Crystal record: Mg3TiAg4 (P4/mmm)

This crystal was derived from Mg3ScAg4 (P4/mmm) by replacing Sc by Ti.

The geometry is from r2SCAN (500 eV cutoff) under symmetry constraints. Values from the hybrid HSE06 and PBEsol follow a separate relaxation.

Computing times, on virtual CPUs of a shared AMD EPYC server
Method | k-points | One run
r2SCAN | 8×8×6 | 53 s on 1 CPU
PBEsol | 8×8×6 | 38 s on 1 CPU
r2SCAN+D3(BJ)-ATM | 8×8×6 | 38 s on 1 CPU
HSE06 | 7×7×5 | 49 s on 6 CPUs
PBEsol+DMFT (w2dynamics) | 8×8×6 | not given
One run is the wall time to compute the 8-atom cell from scratch, at fixed geometry with those k-points, plus any analysis of its bands, orbitals and charges, which differs between methods. DMFT's k-points and times are for primitive cells, which can have fewer atoms, and one run covers its bands and all the iterations of its loop.

The resistivity is only the part that phonons cause in a perfect, ordered crystal, by the Boltzmann equation with harmonic phonons and no thermal expansion. In tests, half of 74 compounds measured 1.1 to 2 times r2SCAN's value, or 1.2 to 2.1 times PBEsol's, in part from their defects. A quarter measured more, carbides often several times as much, and a few about a third less than was computed. The mean over directions is the inverse of the mean conductivity, and is near a polycrystal's value. HSE06 tends to make a metal's bands too wide and its moments too large, so a GGA is often nearer to measurement. The density of states is a broadened average over interpolated bands, and can be 20% or more from the value at the Fermi level itself.

The crystal is tetragonal (P4/mmm). Its primitive cell in extended XYZ format, in Å:
8
Lattice="4.6607 0 0 0 4.6607 0 0 0 6.5562" pbc="T T T"
Mg 0 0 3.278
Mg 2.33 2.33 0
Mg 2.33 2.33 3.278
Ti 0 0 0
Ag 0 2.33 1.571
Ag 0 2.33 4.985
Ag 2.33 0 1.571
Ag 2.33 0 4.985

Property | r2SCAN | HSE06 | PBEsol
Formation energy (eV/atom) | −0.095 | −0.082 | −0.141
Volume per atom (Å³) | 17.80 | 18.07 | 17.45
Resistivity from phonons at 300 K (mean over directions), in μΩ cm | 19.4 | n/a | 19.6
Bulk modulus (GPa) | n/a | 75 | 83
Density of states at E_F (states/eV per atom) | 0.57 | 0.46 | 0.61
Shear modulus (GPa) | n/a | 34 | n/a

It has no band gap in r2SCAN. It has none in HSE06 either. Dynamical mean-field theory (PBEsol+DMFT in w2dynamics; U = 3.7 eV and J = 0.57 eV on Ti d) describes the paramagnet at 600 K. Such results depend on U and J. The paramagnet is a Fermi liquid. It has a mass enhancement of 1.4 and unscreened d moments of up to 0.7 μB.

At 0 K, r2SCAN finds no imaginary vibration in a supercell of 144 atoms.